Al2SbAs (P4mm)

This crystal was modelled from In2SbBi (P4mm; itself made from InBi by substitution) by replacing Bi by As, then replacing In by Al.

Structure relaxed by PBE+D3(BJ) in the program VASP.

Computing times, on virtual CPUs of a shared server
Method | k-points | One run
PBE+D3(BJ) (VASP) | 8×8×8 | not given
r2SCAN (GPAW) | 8×8×8 | 2.8 min on 2 CPUs
One run is the wall time to compute the 4-atom cell from scratch, at fixed geometry with those k-points, plus any analysis of its bands, orbitals and charges, which differs between methods.

The cell's proportions changed by 35% as it relaxed. The density of states is a broadened average over interpolated bands, and can be 20% or more from the value at the Fermi level itself.

The crystal is tetragonal (P4mm). Its primitive cell in fractional coordinates:
a, b, c = 4.12, 4.12, 5.456 Å; α, β, γ = 90°, 90°, 90°
Al 0.5 0 0.9875
Al 0 0.5 0.9875
Sb 0 0 0.3194
As 0.5 0.5 0.7056

At 0 K, PBE+D3(BJ) finds no imaginary vibration at the zone centre.

Formation energy (eV/atom): PBE+D3(BJ) gives −0.058
Volume per atom (Å³): PBE+D3(BJ) gives 23.15
Bulk modulus (GPa): PBE+D3(BJ) gives 30
Density of states at E_F (states/eV per atom): PBE+D3(BJ) gives 0.12
Shear modulus (GPa): PBE+D3(BJ) gives 20
Highest phonon at Γ (cm⁻¹): PBE+D3(BJ) gives 355

It has no band gap in PBE+D3(BJ). PBEsol+D3(BJ) in the program GPAW has no result, as it relaxes the crystal to another structure.